Relaxed structures: Pt

In pure Pt, every Pt atom was replaced by Fe, Cu or Au. Each began in the structure of Pt, and the atoms and the lattice relaxed within its symmetry.

Pt (R-3m), relaxed in OFR2 (VASP):
{"group": "R-3m", "cell": {"a": 2.742, "c": 20.986}, "sites": [["Pt", "3a", 0, 0, 0], ["Pt", "6c", 0, 0, 0.2227]]}

Fe (R-3m), relaxed in r2SCAN (our DFT code):
{"group": "R-3m", "cell": {"a": 2.428, "c": 17.431}, "sites": [["Fe", "3a", 0, 0, 0], ["Fe", "6c", 0, 0, 0.2208]]}

Fe (R-3m), relaxed in OFR2 (VASP):
{"group": "R-3m", "cell": {"a": 2.422, "c": 17.391}, "sites": [["Fe", "3a", 0, 0, 0], ["Fe", "6c", 0, 0, 0.2208]]}

Cu (R-3m), relaxed in r2SCAN (our DFT code):
{"group": "R-3m", "cell": {"a": 2.521, "c": 18.7}, "sites": [["Cu", "3a", 0, 0, 0], ["Cu", "6c", 0, 0, 0.2223]]}

Cu (R-3m), relaxed in OFR2 (VASP):
{"group": "R-3m", "cell": {"a": 2.512, "c": 18.638}, "sites": [["Cu", "3a", 0, 0, 0], ["Cu", "6c", 0, 0, 0.2223]]}

Au (R-3m), relaxed in r2SCAN (our DFT code):
{"group": "R-3m", "cell": {"a": 2.89, "c": 21.847}, "sites": [["Au", "3a", 0, 0, 0], ["Au", "6c", 0, 0, 0.2224]]}

Au (R-3m), relaxed in OFR2 (VASP):
{"group": "R-3m", "cell": {"a": 2.871, "c": 21.66}, "sites": [["Au", "3a", 0, 0, 0], ["Au", "6c", 0, 0, 0.2224]]}
